Sr2AsNbTe6 (P-3m1)

Sr2AsNbTe6 was modelled from Ba2SbNbSe6 (P-3m1; itself made from BaZrSe3 by substitution) by replacing Se by Te, then replacing Ba by Sr, then replacing Sb by As.

Structure relaxed by PBEsol in the program GPAW. Relaxed separately: the machine-learned potential MACE-MPA-0.

Computing times, on virtual CPUs of a shared server
Method | k-points | One run
PBEsol (GPAW) | 5×5×4 | 3 min on 2 CPUs
MACE-MPA-0 | n/a | under 1 s on 1 CPU
One run is the wall time to compute the 10-atom cell from scratch, at fixed geometry with those k-points, plus any analysis of its bands, orbitals and charges, which differs between methods.

A machine-learned potential finds that this structure, once disturbed, distorts and gains at least 141 meV per atom. The density of states is a broadened average over interpolated bands, and can be 20% or more from the value at the Fermi level itself.

The crystal is trigonal (P-3m1). Its primitive cell in POSCAR format:
Sr2AsNbTe6
1.0
7.4185 0 0
-3.7093 6.4246 0
0 0 6.4217
Te Nb As Sr
6 1 1 2
Direct
0.8216 0.6432 0.7501
0.3568 0.1784 0.7501
0.8216 0.1784 0.7501
0.1784 0.3568 0.2499
0.6432 0.8216 0.2499
0.1784 0.8216 0.2499
0 0 0
0 0 0.5
0.6667 0.3333 0.267
0.3333 0.6667 0.733

Property | PBEsol | MACE-MPA-0
Formation energy (eV/atom) | −0.572 | −0.642
Volume per atom (Å³) | 30.61 | 33.17
Density of states at E_F (states/eV per atom) | 0.46 | n/a

It has no band gap in PBEsol, and the states at the Fermi level are mainly Te p and Nb d.

At 0 K, MACE-MPA-0 finds it unstable, with imaginary vibration at the zone centre (down to 57i cm⁻¹).